Crystal record: Ta10W8CoRu (I4/mmm)

Ta10W8CoRu was derived from Ta5W4Ru (P4/mmm) by replacing 50% of the Ru by Co in an ordered pattern.

Method
Structure relaxed by r2SCAN in our DFT code. Also run on that structure: the hybrid HSE06 (our DFT code). Relaxed separately: PBEsol (our DFT code) and the machine-learned potential SevenNet-l3i5.

Computing times, on virtual CPUs of a shared AMD EPYC server
Method | k-points | One run
r2SCAN (our DFT code) | 7×7×7 | 2.4 min on 2 CPUs
r2SCAN (VASP) | 7×7×7 | not given
PBEsol (our DFT code) | 7×7×7 | 2.8 min on 1 CPU
r2SCAN+rVV10 (our DFT code) | 7×7×7 | 60 s on 2 CPUs
HSE06 (our DFT code) | 7×7×7 | 2.3 min on 16 CPUs
HSE12s (our DFT code) | 7×7×7 | 2.4 min on 16 CPUs
SevenNet-l3i5 | n/a | under 1 s on 1 CPU
One run is the wall time to compute the 20-atom cell from scratch, at fixed geometry with those k-points, plus any analysis of its bands, orbitals and charges, which differs between methods.

The properties listed below are for a state with no moment on Co. HSE06 tends to make a metal's bands too wide and its moments too large, so a GGA is often nearer to measurement. The density of states is a broadened average over interpolated bands, and can be 20% or more from the value at the Fermi level itself.

Properties
Property | r2SCAN | HSE06 | PBEsol | SevenNet-l3i5
Formation energy (eV/atom) | −0.126 | n/a | −0.131 | −0.162
Volume per atom (Å³) | 16.46 | n/a | 16.19 | 16.68
Bulk modulus (GPa) | n/a | n/a | 263 | 256
Density of states within 0.4 eV of E_F (states/eV per atom) | 0.63 | 0.52 | 0.64 | n/a
Shear modulus (GPa) | n/a | n/a | 90 | 54
Debye temperature from elasticity (K) | n/a | n/a | 298 | 234

It has no band gap in r2SCAN, and the states at the Fermi level are mainly W d and Ta d. It has none in HSE06 or HSE12s either.

Stability
At 0 K, PBEsol finds no imaginary vibration at the zone centre. Its r2SCAN energy of mixing from Ta5W4Ru and Ta5W4Co in the P4/mmm structure is +7 meV/atom.

Structure
data_Ta10W8CoRu
_symmetry_space_group_name_H-M 'I4/mmm'
_symmetry_Int_Tables_number 139
_cell_length_a 4.534
_cell_length_b 4.534
_cell_length_c 32.022
_cell_angle_alpha 90
_cell_angle_beta 90
_cell_angle_gamma 90
loop_
_atom_site_label
_atom_site_fract_x
_atom_site_fract_y
_atom_site_fract_z
Co1 0 0 0.5
Ru1 0 0 0
Ta1 0 0.5 0.25
Ta2 0 0.5 0.1483
Ta3 0 0.5 0.0482
W1 0 0 0.3006
W2 0 0 0.1993
W3 0 0 0.4026
W4 0 0 0.0979